CaCr3V4O12 (P-1)

The starting structure is that of CaMn3V4O12 (Im-3), with Mn replaced by Cr.

Method
VASP relaxed the atoms and the lattice in PBE+U, with PBE PAW potentials (O, Ca_pv, V_pv, Cr_pv), a 520 eV cutoff, Gaussian smearing of 0.05 eV, U = 3.25 eV on V d, U = 3.7 eV on Cr d and 4×4×4 k-points along the computed cell's own vectors. r2SCAN was run once at that geometry, with no U, from the same starting spins. Its potential for Cr has the 3p shell in the core. The spins are collinear and spin–orbit coupling is left out, so no moment has an orbital part. An atom's moment is the part within a sphere round it, so the atoms' moments needn't add up to the cell's. In a test, such moments on V to Ni lay typically 0.2 to 0.4 μB from measured ordered moments. In a test, a search of spin orders like the one below ended with antiparallel spins for three in four known antiferromagnets, and with parallel ones for seven in eight ferromagnets.

Computing times, on virtual CPUs of a shared Intel Xeon server
Method | k-points | Work | Runs | Total CPU time
PBE+U (VASP) | 4×4×4 | 1 cell of 20 atoms, relaxed | 18 | 17 h
r2SCAN (VASP) | 4×4×4 | 1 cell of 20 atoms, fixed geometry | 1 | 91 min
A total includes any relaxation, mostly from another method's geometry, and further runs for band edges, spin states, other properties or references, whose cells and meshes can differ.

The relaxed crystal lies within 0.1 Å of the higher symmetry R-3. In a test of crystals so near a higher symmetry, about one in twenty had stopped over 1 meV per atom short of its minimum. The PBE+U formation energy is against the pure elements, each relaxed by the same method but with no U on V or Cr. It includes the fitted corrections of Wang et al. (2021) that the Materials Project uses: −0.687 eV for each O, −1.700 eV for each V and −1.999 eV for each Cr. In a test on known compounds, such values lay typically 0.05 eV per atom from measured enthalpies, and over 0.18 in one case of ten. It doesn't show whether the crystal is stable against other compounds.

Structure
The crystal is triclinic, P-1 (No. 2), with a = 6.463 Å, b = 6.509 Å, c = 6.520 Å, α = 109.6°, β = 109.2°, γ = 109.3°. These and the sites are of the conventional cell, and the computed one has 20 atoms.

Element | Site | Position | Spin moment in PBE+U (μB) | Spin moment in r2SCAN (μB)
O | 2i | 0.2898, 0.6814, 0.4868 | −0.05 | −0.06
O | 2i | 0.2988, 0.3188, 0.1142 | −0.03 | −0.04
O | 2i | 0.1832, 0.3845, 0.7014 | −0.02 | −0.04
O | 2i | 0.1975, 0.9872, 0.3053 | −0.05 | −0.06
O | 2i | 0.8905, 0.1937, 0.1804 | −0.05 | −0.06
O | 2i | 0.4804, 0.7948, 0.1829 | −0.03 | −0.04
Ca | 1c | 0, 1/2, 0 | 0.02 | 0.03
V | 1f | 1/2, 0, 1/2 | 1.12 | 1.29
V | 1a | 0, 0, 0 | 1.12 | 1.30
V | 1e | 1/2, 1/2, 0 | 1.12 | 1.27
V | 1g | 0, 1/2, 1/2 | 1.12 | 1.29
Cr | 1h | 1/2, 1/2, 1/2 | 3.72 | 3.56
Cr | 1b | 0, 0, 1/2 | 3.71 | 3.55
Cr | 1d | 1/2, 0, 0 | 3.72 | 3.57

Results
Property | Method and value
Net spin moment of the 20-atom cell | PBE+U gives 16.00 μB, r2SCAN gives 16.00 μB
Formation energy | PBE+U gives −2.442 eV/atom
Volume | PBE+U gives 10.59 Å³ per atom

In PBE+U the state given has parallel spins, and a gap at the computed k-points. Its spins started with sizes of 3 μB on V and 4 μB on Cr. The crystal was first relaxed from a start with parallel spins, and two other patterns of signs were then tried at that geometry. The first state was taken further. The nearest other had antiparallel spins that don't cancel, with a net moment of 3.62 μB for this cell, and lay 20 meV per atom of Cr or V above it. An order that wasn't tried may lie lower. While the symmetry was kept, the lowest of these states had partly filled d levels and no gap. So it was relaxed again with no symmetry, which lets the d orbitals fill otherwise. That lowered it by 60 meV per atom, and gave the structure and values here. The orders weren't compared again. Any distortions of under 0.02 Å were then averaged out. The crystal started in the space group Im-3 and ended in P-1. That change may belong to this one state at 0 K, and need not be seen in a sample.